Relaxed structures: IrCo5

Films of IrCo5 with (010) faces were cut to different thicknesses. Each has the bulk's composition, and bare surfaces. Indices refer to the conventional cell of the ordered crystal (Cm). On the hexagonal axes of the simpler crystal in which Co and Ir aren't told apart, (010) is of the type {11-20}. The in-plane lattice was held at the bulk's, and all atoms relaxed.

The (010) surface of IrCo5 (Cm), 3.8 Å film, spin-polarized, relaxed in PBEsol:
18
Lattice="5.9269 -0.0001 0 -2.3419 8.8597 0 0 0 15.5434" pbc="T T F"
Ir -1.487 6.89 6.465
Co 3.967 0.878 6.618
Co 1.715 1.498 6.617
Co 1.286 3.928 6.618
Co -1.093 4.505 6.617
Co 2.048 7.417 6.619
Co 0.034 0.005 7.772
Ir -0.324 2.415 7.772
Co 3.198 2.968 7.772
Co 2.841 5.371 7.772
Co 0.49 5.918 7.772
Co 0.083 8.338 7.772
Co 3.967 0.878 8.926
Co 1.715 1.498 8.926
Co 1.286 3.928 8.926
Co -1.093 4.505 8.926
Co 2.048 7.417 8.925
Ir -1.487 6.89 9.079

The (010) surface of IrCo5 (Cm), 5.1 Å film, spin-polarized, relaxed in PBEsol:
24
Lattice="5.9269 -0.0001 0 -2.3419 8.8597 0 0 0 16.8151" pbc="T T F"
Ir -1.486 6.891 6.502
Co 1.284 3.936 6.623
Co -1.096 4.513 6.621
Co 3.965 0.878 6.683
Co 1.71 1.469 6.661
Co 2.047 7.419 6.69
Ir -0.313 2.44 7.687
Co 3.188 2.977 7.709
Co 2.843 5.369 7.723
Co 0.509 5.905 7.745
Co 0.034 0.017 7.768
Co 0.108 8.351 7.775
Co 1.279 3.921 9.04
Co -1.137 4.447 9.047
Co 4.014 0.939 9.093
Co 1.68 1.476 9.07
Ir -1.484 6.87 9.128
Co 2.017 7.407 9.106
Co 3.218 2.989 10.125
Co 2.794 5.308 10.132
Co 0.075 0.083 10.194
Co 0.539 5.899 10.154
Co 0.113 8.366 10.192
Ir -0.315 2.461 10.313

The (010) surface of IrCo5 (Cm), 6.4 Å film, spin-polarized, relaxed in PBEsol:
30
Lattice="5.9269 -0.0001 0 -2.3419 8.8597 0 0 0 18.0867" pbc="T T F"
Ir -1.479 6.892 6.493
Co 3.986 0.902 6.638
Co 1.706 1.477 6.639
Co 1.301 3.937 6.627
Co -1.115 4.503 6.63
Co 2.04 7.405 6.651
Ir -0.312 2.443 7.701
Co 3.176 2.964 7.748
Co 0.126 8.369 7.748
Co 0.026 0.016 7.754
Co 2.84 5.368 7.761
Co 0.507 5.892 7.758
Co 4.013 0.949 9.043
Co 1.661 1.459 9.043
Co 1.327 3.956 9.043
Co -1.161 4.428 9.043
Ir -1.452 6.9 9.043
Co 1.993 7.385 9.043
Co 0.026 0.016 10.333
Co 3.176 2.964 10.339
Co 2.84 5.368 10.326
Co 0.507 5.892 10.328
Co 0.126 8.369 10.339
Ir -0.312 2.443 10.386
Co 3.986 0.902 11.449
Co 1.706 1.477 11.448
Co 2.04 7.405 11.435
Co 1.301 3.937 11.46
Co -1.115 4.503 11.457
Ir -1.479 6.892 11.594

The (010) surface of IrCo5 (Cm), 7.6 Å film, spin-polarized, relaxed in PBEsol:
36
Lattice="5.9269 -0.0001 0 -2.3419 8.8597 0 0 0 19.3584" pbc="T T F"
Ir -1.474 6.903 6.484
Co 1.304 3.944 6.635
Co -1.118 4.514 6.642
Co 3.984 0.891 6.655
Co 1.711 1.465 6.657
Co 2.042 7.401 6.671
Ir -0.312 2.441 7.695
Co 3.175 2.96 7.738
Co 0.026 0.011 7.763
Co 2.847 5.381 7.759
Co 0.498 5.897 7.76
Co 0.133 8.364 7.768
Co 1.327 3.962 9.036
Co -1.166 4.436 9.049
Co 4.012 0.949 9.061
Co 1.664 1.447 9.056
Ir -1.453 6.898 9.051
Co 1.992 7.383 9.072
Co 0.005 0.006 10.31
Ir -0.282 2.469 10.308
Co 3.163 2.954 10.286
Co 2.841 5.378 10.298
Co 0.493 5.877 10.303
Co 0.156 8.392 10.322
Co 4.018 0.951 11.6
Co 1.669 1.467 11.598
Co 1.304 3.934 11.591
Co -1.145 4.441 11.595
Co 2.004 7.39 11.62
Ir -1.483 6.871 11.663
Co 0.053 0.084 12.716
Co 3.213 2.971 12.688
Co 2.813 5.321 12.703
Co 0.54 5.895 12.701
Co 0.133 8.374 12.723
Ir -0.303 2.473 12.875
